Relaxed structures: Co2NiSn

In Co2NiSn, every Co atom was replaced by Ru or Ir. Each began in the structure of Co2NiSn, and the atoms and the lattice relaxed within its symmetry.

Co2NiSn (P4/mmm), spin-polarized, relaxed in LDA (our DFT code):
{"group": "P4/mmm", "cell": {"a": 3.63, "c": 3.644}, "sites": [["Co", "2e", 0, 0.5, 0.5], ["Ni", "1c", 0.5, 0.5, 0], ["Sn", "1a", 0, 0, 0]]}

Ru2NiSn (P4/mmm), unstable to distortion according to a learned potential, relaxed in LDA (our DFT code):
{"group": "P4/mmm", "cell": {"a": 4.214, "c": 3.107}, "sites": [["Ni", "1c", 0.5, 0.5, 0], ["Ru", "2e", 0, 0.5, 0.5], ["Sn", "1a", 0, 0, 0]]}

Ir2NiSn (P4/mmm), relaxed in LDA (our DFT code):
{"group": "P4/mmm", "cell": {"a": 3.897, "c": 3.728}, "sites": [["Ir", "2e", 0, 0.5, 0.5], ["Ni", "1c", 0.5, 0.5, 0], ["Sn", "1a", 0, 0, 0]]}

Ir2NiSn (P4/mmm), held on the lattice of Co2NiSn, spin-polarized, relaxed in PBEsol (VASP):
{"group": "P4/mmm", "cell": {"a": 3.662, "c": 3.699}, "sites": [["Ir", "2e", 0, 0.5, 0.5], ["Ni", "1c", 0.5, 0.5, 0], ["Sn", "1a", 0, 0, 0]]}

Ir2NiSn (P4/mmm), held on the lattice of Co2NiSn, spin-polarized, relaxed in LDA (our DFT code):
{"group": "P4/mmm", "cell": {"a": 3.63, "c": 3.644}, "sites": [["Ir", "2e", 0, 0.5, 0.5], ["Ni", "1c", 0.5, 0.5, 0], ["Sn", "1a", 0, 0, 0]]}

Ir2NiSn (P4/mmm), held on the lattice of Co2NiSn, spin-polarized, relaxed in r2SCAN (our DFT code) (doubtful: it relaxed to a cell whose proportions differ from the given one's by over 8%):
{"group": "P4/mmm", "cell": {"a": 3.606, "c": 4.01}, "sites": [["Ir", "2e", 0, 0.5, 0.5], ["Ni", "1c", 0.5, 0.5, 0], ["Sn", "1a", 0, 0, 0]]}
